MgGeIn2Ga2O8 (Cm)

MgGeIn2Ga2O8 was built from MgGeIn4S8 (R3m) by replacing 50% of the In by Al in an ordered pattern, then replacing S by O, then replacing Al by Ga.

r2SCAN: meta-GGA DFT (VASP), gave the structure
HSE06: hybrid DFT (VASP), relaxed for itself
PBEsol: plane-wave DFT (VASP), relaxed for itself

Computing times, on virtual CPUs of a shared AMD EPYC server
Method | k-points | One run
r2SCAN (VASP) | 5×6×6 | 4.6 min on 8 CPUs
PBEsol (VASP) | 5×6×6 | 3.1 min on 6 CPUs
mBJ (VASP) | 5×6×6 | 6.9 min on 4 CPUs
HSE06 (VASP) | 2×2×2 | 11 min on 16 CPUs
RPA@r2SCAN (VASP) | n/a | 2.4 h on 16 CPUs
One run is the wall time to compute the 14-atom cell from scratch, at fixed geometry with those k-points, plus any analysis of its bands, orbitals and charges, which differs between methods. Semilocal runs correct the energies, forces and stresses of HSE06 (VASP) for a coarse k-mesh, and a single run's time leaves them out. The RPA's time for a cell covers about twenty starts of its program, on the primitive cell and several k-meshes, which count as one run.

The HSE06 k-mesh is coarse, which can put its gap about 0.1 eV off.

The crystal is monoclinic (Cm). Its primitive cell in fractional coordinates:
a, b, c = 6.163, 5.912, 5.912 Å; α, β, γ = 66.08°, 63.24°, 63.24°
Mg 0.015 0.0247 0.0247
O 0.3551 0.3868 0.3868
O 0.8804 0.8724 0.8724
O 0.8684 0.4177 0.8203
O 0.8684 0.8203 0.4177
O 0.4215 0.8483 0.8483
O 0.3184 0.8842 0.3759
O 0.3184 0.3759 0.8842
O 0.9016 0.2835 0.2835
Ge 0.6425 0.6212 0.6212
Ga 0.2274 0.2506 0.2506
Ga 0.1142 0.6338 0.6338
In 0.629 0.1377 0.6322
In 0.629 0.6322 0.1377

Mg has 5 O at 2.08 to 2.27 Å; In has 6 O at 2.14 to 2.31 Å; Ge has 3 O at 1.90 to 1.91 Å.

Property | r2SCAN | HSE06 | PBEsol
Band gap (eV) | 1.54 | 2.25 | 1.11
Formation energy (eV/atom) | −1.886 | −1.735 | −1.759
Volume per atom (Å³) | 11.86 | 11.83 | 11.84
Harmonic-mean electron mass (m_e) | 0.951 | n/a | 1.043
Harmonic-mean hole mass (m_e) | 1.98 | n/a | 1.91

In r2SCAN the gap is indirect.

At 0 K, the machine-learned potential SevenNet-0 finds no imaginary vibration at the zone centre. The RPA's numerical error is about 5 meV per atom in a crystal with a clear gap and 15 in one without, or at times three times that, so it doesn't resolve smaller differences. In RPA@r2SCAN (VASP), at the r2SCAN geometry, this crystal's formation energy from the elements is −1.888 eV/atom.